Computed properties of CoAgCu4 (Amm2)

CoAgCu4 was built from NiCu2 (Cmcm) by replacing Ni by Ag, then making a 1 + 1 superlattice of Ag and Co (001) planes ({0001} on the underlying hexagonal axes).

Method
Structure relaxed by PBEsol in our DFT code. Also run on that structure: the hybrid HSE06 (our DFT code). Relaxed separately: the machine-learned potential MACE-MPA-0.

Computing times, on virtual CPUs of a shared Intel Xeon server
Method | k-points | One run
PBEsol (our DFT code) | 9×9×9 | 2.3 min on 1 CPU
SCAN+rVV10 (VASP) | 9×9×9 | not given
r2SCAN (VASP) | 9×9×9 | not given
HSE06 (our DFT code) | 9×9×9 | 99 s on 16 CPUs
HISS (our DFT code) | 9×9×9 | 72 s on 16 CPUs
MACE-MPA-0 | n/a | under 1 s on 1 CPU
PBEsol+DMFT (w2dynamics) | 8×8×8 | not given
One run is the wall time to compute the 6-atom cell from scratch, at fixed geometry with those k-points, plus any analysis of its bands, orbitals and charges, which differs between methods. DMFT's k-points and times are for primitive cells, which can have fewer atoms, and one run covers its bands and all the iterations of its loop.

HSE06 tends to make a metal's bands too wide and its moments too large, so a GGA is often nearer to measurement. The density of states is a broadened average over interpolated bands, and can be 20% or more from the value at the Fermi level itself. Bulk CoAgCu4 (1 + 1 superlattice) was computed with parallel spins. At its relaxed geometry under PBEsol, the lower of two antiparallel starts ends about 20 meV per magnetic atom higher, and no other order was tried.

Structure
data_CoAgCu4
_symmetry_space_group_name_H-M 'Amm2'
_symmetry_Int_Tables_number 38
_cell_length_a 4.216
_cell_length_b 7.717
_cell_length_c 4.476
_cell_angle_alpha 90
_cell_angle_beta 90
_cell_angle_gamma 90
loop_
_atom_site_label
_atom_site_fract_x
_atom_site_fract_y
_atom_site_fract_z
Co1 0 0 0.1852
Ag1 0.5 0 0.8342
Cu1 0 0.3255 0.1588
Cu2 0.5 0.1644 0.3315

Properties
Property | Method and value
Formation energy (eV/atom) | PBEsol gives 0.198, MACE-MPA-0 gives 0.201
Spin moment per atom (μB) | PBEsol gives 0.25, HSE06 gives 0.32
Volume per atom (Å³) | PBEsol gives 12.14, MACE-MPA-0 gives 12.93
Bulk modulus (GPa) | MACE-MPA-0 gives 125
Density of states within 0.4 eV of E_F (states/eV per atom) | PBEsol gives 0.72, HSE06 gives 0.25

It has no band gap in PBEsol, and the states at the Fermi level are mainly Co d. It has none in HSE06 or HISS either. Dynamical mean-field theory (PBEsol+DMFT in w2dynamics; U = 7.3 eV and J = 0.88 eV on Co d) describes the paramagnet at 600 K. Such results depend on U and J. The paramagnet is a metal whose quasiparticles are damped, so its mass enhancement is rough. It has a mass enhancement of 2.8 and unscreened d moments of up to 1.1 μB.

Stability
At 0 K, MACE-MPA-0 finds no imaginary vibration in a supercell of 48 atoms. In PBEsol it is unstable against its elements.